Relaxed structures: Sr2Pt4Ga3As

In Sr2Pt4Ga3As, one Pt atom in 12 (site 1 of 3) was replaced by Co or Ni. All runs used one cell of 30 atoms, in which the atoms and the lattice relaxed.

Sr2Pt4Ga3As (C222), relaxed in r2SCAN (doubtful: the cells may differ in a second way, such as a distortion that only some of them made, so their differences needn't come from the stated change):
{"group": "C222", "cell": {"a": 6.021, "b": 6.598, "c": 9.963}, "sites": [["As", "2d", 0, 0, 0.5], ["Ga", "2c", 0, 0.5, 0.5], ["Ga", "4k", 0.25, 0.25, 0.1234], ["Pt", "2a", 0, 0, 0], ["Pt", "2b", 0, 0.5, 0], ["Pt", "4k", 0.25, 0.25, 0.378], ["Sr", "4k", 0.25, 0.25, 0.7485]]}

Co substituting for Pt (site 1 of 3) in Sr2Pt4Ga3As (C222), 1 in 12, spin-polarized, relaxed in r2SCAN (doubtful: the cells may differ in a second way, such as a distortion that only some of them made, so their differences needn't come from the stated change):
{"group": "C222", "cell": {"a": 6.35, "b": 18.75, "c": 9.919}, "sites": [["As", "2d", 0, 0, 0.5], ["As", "4h", 0, 0.3336, 0.5], ["Co", "2a", 0, 0, 0], ["Ga", "2c", 0, 0.5, 0.5], ["Ga", "4h", 0, 0.1666, 0.5], ["Ga", "4k", 0.25, 0.25, 0.1223], ["Ga", "8l", 0.242, 0.0809, 0.88], ["Pt", "2b", 0, 0.5, 0], ["Pt", "4g", 0, 0.1671, 0], ["Pt", "4g", 0, 0.3352, 0], ["Pt", "4k", 0.25, 0.25, 0.3774], ["Pt", "8l", 0.2497, 0.0832, 0.6236], ["Sr", "4k", 0.25, 0.25, 0.7507], ["Sr", "8l", 0.2472, 0.4163, 0.25]]}

Co substituting for Pt (site 1 of 3) in Sr2Pt4Ga3As (C222), 1 in 12, spin-polarized, relaxed in PBEsol (doubtful: the cells may differ in a second way, such as a distortion that only some of them made, so their differences needn't come from the stated change):
{"group": "C222", "cell": {"a": 6.299, "b": 18.355, "c": 9.982}, "sites": [["As", "2d", 0, 0, 0.5], ["As", "4h", 0, 0.3333, 0.5], ["Co", "2a", 0, 0, 0], ["Ga", "2c", 0, 0.5, 0.5], ["Ga", "4h", 0, 0.1668, 0.5], ["Ga", "4k", 0.25, 0.25, 0.1238], ["Ga", "8l", 0.2383, 0.0796, 0.8776], ["Pt", "2b", 0, 0.5, 0], ["Pt", "4g", 0, 0.1665, 0], ["Pt", "4g", 0, 0.3358, 0], ["Pt", "4k", 0.25, 0.25, 0.3747], ["Pt", "8l", 0.2498, 0.0834, 0.6251], ["Sr", "4k", 0.25, 0.25, 0.7515], ["Sr", "8l", 0.2479, 0.4166, 0.25]]}

Ni substituting for Pt (site 1 of 3) in Sr2Pt4Ga3As (C222), 1 in 12, relaxed in r2SCAN (doubtful: the cells may differ in a second way, such as a distortion that only some of them made, so their differences needn't come from the stated change):
{"group": "C222", "cell": {"a": 6.245, "b": 19.051, "c": 9.91}, "sites": [["As", "2d", 0, 0, 0.5], ["As", "4h", 0, 0.3334, 0.5], ["Ga", "2c", 0, 0.5, 0.5], ["Ga", "4h", 0, 0.167, 0.5], ["Ga", "4k", 0.25, 0.25, 0.1204], ["Ga", "8l", 0.2405, 0.08, 0.8799], ["Ni", "2a", 0, 0, 0], ["Pt", "2b", 0, 0.5, 0], ["Pt", "4g", 0, 0.1656, 0], ["Pt", "4g", 0, 0.336, 0], ["Pt", "4k", 0.25, 0.25, 0.376], ["Pt", "8l", 0.2494, 0.0833, 0.6234], ["Sr", "4k", 0.25, 0.25, 0.7515], ["Sr", "8l", 0.2476, 0.4163, 0.2499]]}

Ni substituting for Pt (site 1 of 3) in Sr2Pt4Ga3As (C222), 1 in 12, relaxed in PBEsol (doubtful: the cells may differ in a second way, such as a distortion that only some of them made, so their differences needn't come from the stated change):
{"group": "C222", "cell": {"a": 6.198, "b": 18.868, "c": 9.893}, "sites": [["As", "2d", 0, 0, 0.5], ["As", "4h", 0, 0.3336, 0.5], ["Ga", "2c", 0, 0.5, 0.5], ["Ga", "4h", 0, 0.1668, 0.5], ["Ga", "4k", 0.25, 0.25, 0.1221], ["Ga", "8l", 0.2394, 0.08, 0.879], ["Ni", "2a", 0, 0, 0], ["Pt", "2b", 0, 0.5, 0], ["Pt", "4g", 0, 0.1664, 0], ["Pt", "4g", 0, 0.3362, 0], ["Pt", "4k", 0.25, 0.25, 0.3756], ["Pt", "8l", 0.2494, 0.0832, 0.6247], ["Sr", "4k", 0.25, 0.25, 0.7516], ["Sr", "8l", 0.2473, 0.4164, 0.2495]]}
